Relaxed structures: AlBN2

In AlBN2, every B atom was replaced by P or Ga. Each began in the structure of AlBN2, and the atoms and the lattice relaxed within its symmetry.

AlGaN2 (C2/m), unstable to distortion according to a learned potential, relaxed in rev-vdW-DF2 (VASP):
{"group": "C2/m", "cell": {"a": 15.302, "b": 3.151, "c": 5.507, "beta": 111.04}, "sites": [["Al", "4i", 0.1261, 0, 0.0768], ["Ga", "4i", 0.1245, 0.5, 0.5718], ["N", "4i", 0.1252, 0.5, 0.2366], ["N", "4i", 0.1253, 0, 0.7488]]}
